Orthorhombic In2BSbAs2 from first principles

In2BSbAs2 was built from In2GaPAs2 (Imm2; itself made from InAs by substitution) by replacing P by Sb, then replacing Ga by B.

Method
Structure relaxed by PBEsol in the program VASP. Also run on that structure: the hybrid HSE06 (VASP). Relaxed separately: the machine-learned potential PET-OMat-S.

Computing times, on virtual CPUs of a shared server
Method | k-points | One run
PBEsol (VASP) | 6×6×6 | 1.8 min on 1 CPU
HSE06 (VASP) | 3×3×3 | 3.8 min on 2 CPUs
PET-OMat-S | n/a | under 1 s on 1 CPU
One run is the wall time to compute the 6-atom cell from scratch, at fixed geometry with those k-points, plus any analysis of its bands, orbitals and charges, which differs between methods.

The hardness isn't simulated, but is estimated as 0.151 times the shear modulus, by Teter's empirical rule. In tests on known covalent crystals, that was typically within 20% of the measured hardness, and at times 50% off. It leaves out the hardening of real samples by alloying, dopants and other defects.

Structure
The crystal is orthorhombic (Imm2). Its primitive cell in POSCAR format:
In2BSbAs2
1.0
-4.051 0 0
0 0 -5.9409
2.0255 -6.0509 -2.9704
Sb B As In
1 1 2 2
Direct
0 0.9329 0
0.5 0.7237 0
0.3553 0.6805 0.7106
0.6447 0.3912 0.2894
0.8324 0.4285 0.6648
0.1676 0.0933 0.3352

In has 3 As at 2.62 to 2.64 and 1 Sb at 2.81 Å; B has 2 As at 2.08 and 2 Sb at 2.38 Å.

Stability
At 0 K, PBEsol finds no imaginary vibration at the zone centre. In PBEsol it is unstable against its elements.

Properties
Band gap (eV): PBEsol gives 0.03, HSE06 gives 0.87
Formation energy (eV/atom): PBEsol gives 0.051, PET-OMat-S gives 0.030
Volume per atom (Å³): PBEsol gives 24.27, PET-OMat-S gives 25.31
Bulk modulus (GPa): PBEsol gives 64, PET-OMat-S gives 57
Vickers hardness estimate (GPa): PBEsol gives 5.4, PET-OMat-S gives 4.9
Shear modulus (GPa): PBEsol gives 36, PET-OMat-S gives 33

The PBEsol gap is so narrow that the bands may be crossed or inverted.